Relaxed structures: Sc2YInO6

One point defect at a time was put into Sc2YInO6: Sc interstitial; In interstitial. The perfect cell has 40 atoms. Its lattice was held, and the atoms relaxed.

A neutral Sc interstitial in Sc2YInO6 (R3), 40-atom cell, spin-polarized, relaxed in PBEsol:
41
Lattice="6.3301 4.7932 0 -3.1651 4.7932 -5.4821 -3.1651 4.7932 5.4821" pbc="T T T"
O -1.068 7.276 -4.612
O -2.773 5.338 -3.897
O 0.031 9.499 -3.535
Sc -1.642 3.946 -2.883
In -1.501 7.988 -2.674
Sc 1.802 10.225 -2.728
Y 1.677 6.31 -2.599
O 2.759 8.22 -2.265
O -3.289 7.124 -1.887
O 0.358 11.819 -1.872
O -0.104 7.017 -1.495
O 3.459 5.833 -1.176
O -1.416 9.656 -0.968
O 1.29 4.387 -0.923
O -1.631 4.567 -0.726
O 1.506 9.753 -0.63
In 3.222 7.808 -0.155
Sc 3.23 4.006 -0.032
Sc -0.025 5.555 0.043
Sc 0.045 8.456 0.046
Y 0.111 2.447 0.102
Y -3.115 6.228 0.107
Sc -3.121 10.49 0.078
Sc 0.034 11.18 0.05
O 1.429 7.03 0.653
O -1.704 11.841 0.812
O -1.26 7.034 0.948
O 4.645 7.095 1.248
O 1.53 11.854 1.289
O -0.084 9.634 1.747
O 0.198 4.512 1.798
O 3.142 9.398 1.762
O -2.977 9.484 1.861
Y 1.714 6.311 2.685
Sc -1.576 3.752 2.788
In -1.6 7.969 2.771
Sc 1.666 10.358 2.804
O -3.486 7.154 3.452
O 0.157 7.367 3.859
O -1.453 4.997 4.407
In 2.986 9.122 5.228

A neutral In interstitial in Sc2YInO6 (R3), 40-atom cell, spin-polarized, relaxed in PBEsol:
{"group": "R3", "cell": {"a": 10.964, "c": 14.38}, "sites": [["In", "3a", 0, 0, 0.5033], ["In", "3a", 0, 0, 0.6932], ["In", "9b", 0.0042, 0.4935, 0.5904], ["O", "9b", 0.0018, 0.142, 0.9889], ["O", "9b", 0.0132, 0.3461, 0.8254], ["O", "9b", 0.0182, 0.8493, 0.8134], ["O", "9b", 0.02, 0.1989, 0.3265], ["O", "9b", 0.0461, 0.8129, 0.549], ["O", "9b", 0.0469, 0.6692, 0.0122], ["O", "9b", 0.1647, 0.1505, 0.1688], ["O", "9b", 0.1669, 0.4617, 0.3346], ["Sc", "3a", 0, 0, 0.0904], ["Sc", "3a", 0, 0, 0.8904], ["Sc", "9b", 0.0015, 0.5084, 0.8948], ["Sc", "9b", 0.0128, 0.499, 0.1033], ["Y", "3a", 0, 0, 0.2962], ["Y", "9b", 0.0041, 0.5147, 0.3643]]}
